Relaxed structures: KAlZr2O6

The crystal structure of KAlZr2O6 was changed from Amm2 to Fm-3m or Cm. The composition was held, and the atoms and the lattice relaxed within each structure's symmetry.

KAlZr2O6 (Fm-3m), unstable to distortion according to a learned potential, relaxed in PBEsol (VASP):
{"group": "Fm-3m", "cell": {"a": 8.221}, "sites": [["Al", "4a", 0, 0, 0], ["K", "4b", 0, 0, 0.5], ["O", "24d", 0, 0.25, 0.25], ["Zr", "8c", 0.25, 0.25, 0.25]]}
